Relaxed structures: Li3CuCl4

In Li3CuCl4, every Cu atom was replaced by Ag or Au. Each began in the structure of Li3CuCl4, and the atoms and the lattice relaxed within its symmetry.

Li3CuCl4 (R3m), relaxed in r2SCAN (VASP):
{"group": "R3m", "cell": {"a": 3.836, "c": 37.521}, "sites": [["Cl", "3a", 0, 0, 0.1888], ["Cl", "3a", 0, 0, 0.4389], ["Cl", "3a", 0, 0, 0.6876], ["Cl", "3a", 0, 0, 0.9369], ["Cu", "3a", 0, 0, 0.2507], ["Li", "3a", 0, 0, 0.502], ["Li", "3a", 0, 0, 0.7507], ["Li", "3a", 0, 0, 0.9996]]}

Li3CuCl4 (R3m), relaxed in r2SCAN-L (VASP):
{"group": "R3m", "cell": {"a": 3.823, "c": 37.194}, "sites": [["Cl", "3a", 0, 0, 0.0618], ["Cl", "3a", 0, 0, 0.312], ["Cl", "3a", 0, 0, 0.5622], ["Cl", "3a", 0, 0, 0.812], ["Cu", "3a", 0, 0, 0.7491], ["Li", "3a", 0, 0, 0.2497], ["Li", "3a", 0, 0, 0.4994], ["Li", "3a", 0, 0, 0.9985]]}

Li3CuCl4 (R3m), relaxed in WC (SIESTA):
{"group": "R3m", "cell": {"a": 3.842, "c": 37.483}, "sites": [["Cl", "3a", 0, 0, 0.064], ["Cl", "3a", 0, 0, 0.3127], ["Cl", "3a", 0, 0, 0.5609], ["Cl", "3a", 0, 0, 0.8105], ["Cu", "3a", 0, 0, 0.7487], ["Li", "3a", 0, 0, 0.001], ["Li", "3a", 0, 0, 0.2493], ["Li", "3a", 0, 0, 0.4975]]}

Li3AgCl4 (R3m), relaxed in r2SCAN (VASP):
{"group": "R3m", "cell": {"a": 3.896, "c": 39.516}, "sites": [["Ag", "3a", 0, 0, 0.2463], ["Cl", "3a", 0, 0, 0.1824], ["Cl", "3a", 0, 0, 0.4372], ["Cl", "3a", 0, 0, 0.6914], ["Cl", "3a", 0, 0, 0.9457], ["Li", "3a", 0, 0, 0.0051], ["Li", "3a", 0, 0, 0.4966], ["Li", "3a", 0, 0, 0.7506]]}

Li3AgCl4 (R3m), relaxed in r2SCAN-L (VASP):
{"group": "R3m", "cell": {"a": 3.861, "c": 39.553}, "sites": [["Ag", "3a", 0, 0, 0.754], ["Cl", "3a", 0, 0, 0.0532], ["Cl", "3a", 0, 0, 0.3083], ["Cl", "3a", 0, 0, 0.5627], ["Cl", "3a", 0, 0, 0.818], ["Li", "3a", 0, 0, 0.2499], ["Li", "3a", 0, 0, 0.5038], ["Li", "3a", 0, 0, 0.9946]]}

Li3AgCl4 (R3m), relaxed in WC (SIESTA):
{"group": "R3m", "cell": {"a": 3.906, "c": 39.33}, "sites": [["Ag", "3a", 0, 0, 0.2468], ["Cl", "3a", 0, 0, 0.1831], ["Cl", "3a", 0, 0, 0.4377], ["Cl", "3a", 0, 0, 0.6908], ["Cl", "3a", 0, 0, 0.944], ["Li", "3a", 0, 0, 0.0041], ["Li", "3a", 0, 0, 0.4978], ["Li", "3a", 0, 0, 0.7509]]}

Li3AuCl4 (R3m), unstable to distortion according to a learned potential, relaxed in r2SCAN (VASP):
{"group": "R3m", "cell": {"a": 3.846, "c": 39.91}, "sites": [["Au", "3a", 0, 0, 0.7576], ["Cl", "3a", 0, 0, 0.0537], ["Cl", "3a", 0, 0, 0.3073], ["Cl", "3a", 0, 0, 0.5613], ["Cl", "3a", 0, 0, 0.8177], ["Li", "3a", 0, 0, 0.2489], ["Li", "3a", 0, 0, 0.503], ["Li", "3a", 0, 0, 0.9952]]}

Li3AuCl4 (R3m), unstable to distortion according to a learned potential, relaxed in WC (SIESTA):
{"group": "R3m", "cell": {"a": 3.852, "c": 39.837}, "sites": [["Au", "3a", 0, 0, 0.7569], ["Cl", "3a", 0, 0, 0.055], ["Cl", "3a", 0, 0, 0.3078], ["Cl", "3a", 0, 0, 0.5609], ["Cl", "3a", 0, 0, 0.8177], ["Li", "3a", 0, 0, 0.2488], ["Li", "3a", 0, 0, 0.5018], ["Li", "3a", 0, 0, 0.9958]]}
